Relaxed structures: TiCu4

In TiCu4, every Ti atom was replaced by Ni or Nb. Each began in the structure of TiCu4, and the atoms and the lattice relaxed within its symmetry.

TiCu4 (I4/m), relaxed in AM05 (VASP):
{"group": "I4/m", "cell": {"a": 5.775, "c": 3.646}, "sites": [["Cu", "8h", 0.0988, 0.6984, 0.5], ["Ti", "2a", 0, 0, 0]]}

TiCu4 (I4/m), relaxed in r2SCAN+rVV10 (our DFT code):
{"group": "I4/m", "cell": {"a": 5.78, "c": 3.644}, "sites": [["Cu", "8h", 0.0987, 0.6981, 0.5], ["Ti", "2a", 0, 0, 0]]}

TiCu4 (I4/m), relaxed in TM (VASP):
{"group": "I4/m", "cell": {"a": 5.774, "c": 3.653}, "sites": [["Cu", "8h", 0.0977, 0.6983, 0.5], ["Ti", "2a", 0, 0, 0]]}

TiCu4 (I4/m), relaxed in HSE06 (our DFT code):
{"group": "I4/m", "cell": {"a": 5.898, "c": 3.632}, "sites": [["Cu", "8h", 0.101, 0.6989, 0.5], ["Ti", "2a", 0, 0, 0]]}

TiCu4 (I4/m), relaxed in LDA (SIESTA):
{"group": "I4/m", "cell": {"a": 5.672, "c": 3.616}, "sites": [["Cu", "8h", 0.0979, 0.6983, 0.5], ["Ti", "2a", 0, 0, 0]]}

NiCu4 (I4/m), relaxed in AM05 (VASP):
{"group": "I4/m", "cell": {"a": 5.587, "c": 3.548}, "sites": [["Cu", "8h", 0.1008, 0.7012, 0.5], ["Ni", "2a", 0, 0, 0]]}

NiCu4 (I4/m), relaxed in LDA (SIESTA):
{"group": "I4/m", "cell": {"a": 5.513, "c": 3.497}, "sites": [["Cu", "8h", 0.1007, 0.7011, 0.5], ["Ni", "2a", 0, 0, 0]]}

NbCu4 (I4/m), relaxed in AM05 (VASP):
{"group": "I4/m", "cell": {"a": 5.671, "c": 3.949}, "sites": [["Cu", "8h", 0.0841, 0.6976, 0.5], ["Nb", "2a", 0, 0, 0]]}

NbCu4 (I4/m), relaxed in r2SCAN+rVV10 (our DFT code):
{"group": "I4/m", "cell": {"a": 5.662, "c": 3.959}, "sites": [["Cu", "8h", 0.0836, 0.6974, 0.5], ["Nb", "2a", 0, 0, 0]]}

NbCu4 (I4/m), relaxed in TM (VASP):
{"group": "I4/m", "cell": {"a": 5.663, "c": 3.948}, "sites": [["Cu", "8h", 0.0831, 0.6983, 0.5], ["Nb", "2a", 0, 0, 0]]}

NbCu4 (I4/m), relaxed in LDA (SIESTA):
{"group": "I4/m", "cell": {"a": 5.588, "c": 3.908}, "sites": [["Cu", "8h", 0.0838, 0.6978, 0.5], ["Nb", "2a", 0, 0, 0]]}

NiCu4 (I4/m), held on the lattice of TiCu4, relaxed in r2SCAN (our DFT code):
{"group": "I4/m", "cell": {"a": 5.802, "c": 3.658}, "sites": [["Cu", "8h", 0.1012, 0.702, 0.5], ["Ni", "2a", 0, 0, 0]]}

NiCu4 (I4/m), held on the lattice of TiCu4, relaxed in PBEsol (our DFT code):
{"group": "I4/m", "cell": {"a": 5.772, "c": 3.645}, "sites": [["Cu", "8h", 0.1011, 0.7019, 0.5], ["Ni", "2a", 0, 0, 0]]}

NiCu4 (I4/m), held on the lattice of TiCu4, relaxed in AM05 (VASP):
{"group": "I4/m", "cell": {"a": 5.775, "c": 3.646}, "sites": [["Cu", "8h", 0.1011, 0.7019, 0.5], ["Ni", "2a", 0, 0, 0]]}

NiCu4 (I4/m), held on the lattice of TiCu4, relaxed in r2SCAN+rVV10 (our DFT code):
{"group": "I4/m", "cell": {"a": 5.78, "c": 3.644}, "sites": [["Cu", "8h", 0.1011, 0.7019, 0.5], ["Ni", "2a", 0, 0, 0]]}

NiCu4 (I4/m), held on the lattice of TiCu4, relaxed in HSE06 (our DFT code):
{"group": "I4/m", "cell": {"a": 5.897, "c": 3.633}, "sites": [["Cu", "8h", 0.1012, 0.703, 0.5], ["Ni", "2a", 0, 0, 0]]}

NiCu4 (I4/m), held on the lattice of TiCu4, relaxed in LDA (SIESTA):
{"group": "I4/m", "cell": {"a": 5.672, "c": 3.616}, "sites": [["Cu", "8h", 0.101, 0.7017, 0.5], ["Ni", "2a", 0, 0, 0]]}
